Computed properties of InAlO3 (R3)

InAlO3 was built from GaAlO3 (R3; itself made from Al2O3 by substitution) by replacing Ga by In.

How was it computed?
Structure relaxed by PBE in the program VASP. Also run on that structure: the hybrid HSE06@PBE (GPAW). Relaxed separately: the machine-learned potential SevenNet-l3i5.

Computing times, on virtual CPUs of a shared server
Method | k-points | One run
PBE (VASP) | 6×6×6 | not given
HSE06@PBE (GPAW) | 4×4×4 | 8.1 min on 4 CPUs
SevenNet-l3i5 | n/a | under 1 s on 1 CPU
One run is the wall time to compute the 10-atom cell from scratch, at fixed geometry with those k-points, plus any analysis of its bands, orbitals and charges, which differs between methods.

In PBE, the valence edge lies off the points of symmetry and was only roughly located, which at times puts the hole mass 10% or more off.

Where are the atoms?
The crystal is trigonal, R3 (No. 146, hexagonal axes), with a = 5.146 Å, c = 15.178 Å. Its sites are O 9b (0.6637, 0.0043, 0.2624), 9b (0.0667, 0.3444, 0.0656); Al 3a (0, 0, 0.9932), 3a (0, 0, 0.3121); In 3a (0, 0, 0.5055), 3a (0, 0, 0.7054). Al has 6 O at 1.90 to 2.02 Å; In has 6 O at 2.07 to 2.39 Å.

What does the calculation predict?
Property | Method and value
Band gap (eV) | PBE gives 2.44, HSE06@PBE gives 3.97
Formation energy (eV/atom) | PBE gives −2.185, SevenNet-l3i5 gives −2.181
Volume per atom (Å³) | PBE gives 11.60, SevenNet-l3i5 gives 11.59
Bulk modulus (GPa) | SevenNet-l3i5 gives 141
Harmonic-mean electron mass (m_e) | PBE gives 0.281
Harmonic-mean hole mass (m_e) | PBE gives 2.03

In PBE the gap is indirect; the valence edge is mainly O p; the conduction edge is mainly In s and O s.

What is known of its stability?
At 0 K, SevenNet-l3i5 finds no imaginary vibration in a supercell of 80 atoms.